Relaxed structures: Pt2Al3

A uniaxial stress strained Pt2Al3 along [11-20]. Positive strain is tensile. The atoms and the rest of the lattice relaxed, so that the only stress is the imposed one.

Pt2Al3 (P-3m1), -2% uniaxial strain along [11-20], relaxed in r2SCAN (VASP):
{"group": "C2/m", "cell": {"a": 7.346, "b": 4.126, "c": 5.21, "beta": 90.19}, "sites": [["Al", "2a", 0, 0, 0], ["Al", "4i", 0.1642, 0.5, 0.3535], ["Pt", "4i", 0.1666, 0.5, 0.8328]]}

Pt2Al3 (P-3m1), -2% uniaxial strain along [11-20], relaxed in PBEsol (Quantum ESPRESSO):
{"group": "C2/m", "cell": {"a": 7.337, "b": 4.12, "c": 5.199, "beta": 90.2}, "sites": [["Al", "2a", 0, 0, 0], ["Al", "4i", 0.164, 0.5, 0.3542], ["Pt", "4i", 0.1667, 0.5, 0.8349]]}

Pt2Al3 (P-3m1), -1% uniaxial strain along [11-20], relaxed in r2SCAN (VASP):
{"group": "C2/m", "cell": {"a": 7.319, "b": 4.168, "c": 5.197, "beta": 90.08}, "sites": [["Al", "2a", 0, 0, 0], ["Al", "4i", 0.1654, 0.5, 0.3532], ["Pt", "4i", 0.1666, 0.5, 0.8333]]}

Pt2Al3 (P-3m1), -1% uniaxial strain along [11-20], relaxed in PBEsol (Quantum ESPRESSO):
{"group": "C2/m", "cell": {"a": 7.308, "b": 4.162, "c": 5.186, "beta": 90.09}, "sites": [["Al", "2a", 0, 0, 0], ["Al", "4i", 0.1654, 0.5, 0.3539], ["Pt", "4i", 0.1667, 0.5, 0.8355]]}

Pt2Al3 (P-3m1), +1% uniaxial strain along [11-20], relaxed in r2SCAN (VASP):
{"group": "C2/m", "cell": {"a": 7.268, "b": 4.253, "c": 5.175, "beta": 90.07}, "sites": [["Al", "2a", 0, 0, 0], ["Al", "4i", 0.1678, 0.5, 0.6474], ["Pt", "4i", 0.1667, 0.5, 0.1659]]}

Pt2Al3 (P-3m1), +1% uniaxial strain along [11-20], relaxed in PBEsol (Quantum ESPRESSO):
{"group": "C2/m", "cell": {"a": 7.256, "b": 4.246, "c": 5.163, "beta": 90.08}, "sites": [["Al", "2a", 0, 0, 0], ["Al", "4i", 0.1679, 0.5, 0.6467], ["Pt", "4i", 0.1667, 0.5, 0.1637]]}

Pt2Al3 (P-3m1), +2% uniaxial strain along [11-20], relaxed in r2SCAN (VASP):
{"group": "C2/m", "cell": {"a": 7.244, "b": 4.295, "c": 5.165, "beta": 90.13}, "sites": [["Al", "2a", 0, 0, 0], ["Al", "4i", 0.1689, 0.5, 0.6477], ["Pt", "4i", 0.1668, 0.5, 0.1656]]}

Pt2Al3 (P-3m1), +2% uniaxial strain along [11-20], relaxed in PBEsol (Quantum ESPRESSO):
{"group": "C2/m", "cell": {"a": 7.232, "b": 4.288, "c": 5.154, "beta": 90.15}, "sites": [["Al", "2a", 0, 0, 0], ["Al", "4i", 0.169, 0.5, 0.647], ["Pt", "4i", 0.1667, 0.5, 0.1634]]}

Pt2Al3 (P-3m1), +2% uniaxial strain along [11-20], other dimensions held, relaxed in r2SCAN (VASP):
{"group": "C2/m", "cell": {"a": 7.293, "b": 4.295, "c": 5.186, "beta": 90.0}, "sites": [["Al", "2a", 0, 0, 0], ["Al", "4i", 0.1683, 0.5, 0.3521], ["Pt", "4i", 0.1667, 0.5, 0.8343]]}

Pt2Al3 (P-3m1), +2% uniaxial strain along [11-20], other dimensions held, relaxed in PBEsol (Quantum ESPRESSO):
{"group": "C2/m", "cell": {"a": 7.282, "b": 4.288, "c": 5.174, "beta": 90.0}, "sites": [["Al", "2a", 0, 0, 0], ["Al", "4i", 0.1684, 0.5, 0.3528], ["Pt", "4i", 0.1666, 0.5, 0.8365]]}
